Computed properties of KLi2Pb2Cl8 (P-1)

KLi2Pb2Cl8 was built from K3Pb2Cl8 (P-1) by replacing 66.7% of the K by Na in an ordered pattern, then replacing Na by Li.

Method
r2SCAN: meta-GGA DFT (VASP), gave the structure
PBEsol: plane-wave DFT (Quantum ESPRESSO), relaxed for itself
PET-MAD-S 1.6: machine-learned potential, relaxed for itself

Computing times, on virtual CPUs of a shared Intel Xeon server
Method | k-points | One run
r2SCAN (VASP) | 5×5×5 | not given
r2SCAN (GPAW) | 5×5×5 | 14 min on 8 CPUs
PBEsol (Quantum ESPRESSO) | 5×5×5 | not given
PET-MAD-S 1.6 | n/a | under 1 s on 1 CPU
One run is the wall time to compute the 13-atom cell from scratch, at fixed geometry with those k-points, plus any analysis of its bands, orbitals and charges, which differs between methods.

A machine-learned potential finds that this structure, once disturbed, distorts and gains at least 43 meV per atom. The density of states is a broadened average over interpolated bands, and can be 20% or more from the value at the Fermi level itself.

Structure
The crystal is triclinic (P-1). Its primitive cell in extended XYZ format, in Å:
13
Lattice="8.3502 -0.1855 -0.1527 3.9123 7.9748 0.231 3.934 2.8061 5.7024" pbc="T T T"
Cl 5.928 4.599 4.252
Cl 10.268 5.996 1.528
Cl 3.932 3.216 1.888
Cl 12.264 7.379 3.892
Cl 7.838 7.96 4.336
Cl 8.359 2.635 1.445
Cl 6.465 6.546 1.062
Cl 9.731 4.05 4.718
K 0 0 0
Li 4.175 -0.093 -0.076
Li 3.923 5.39 2.967
Pb 1.956 3.987 0.115
Pb 6.131 3.895 0.039

Stability
At 0 K, PET-MAD-S 1.6 finds it unstable, with imaginary vibration at the zone centre (down to 116i cm⁻¹).

Properties
Method | Formation energy (eV/atom) | Volume per atom (Å³) | Bulk modulus (GPa) | Density of states within 0.4 eV of E_F (states/eV per atom)
r2SCAN | −1.520 | 29.34 | n/a | 0.20
PBEsol | −1.358 | 29.01 | n/a | 0.22
PET-MAD-S 1.6 | −1.546 | 29.78 | 10 | n/a

It has no band gap in r2SCAN, and the states at the Fermi level are mainly Cl p and Pb s.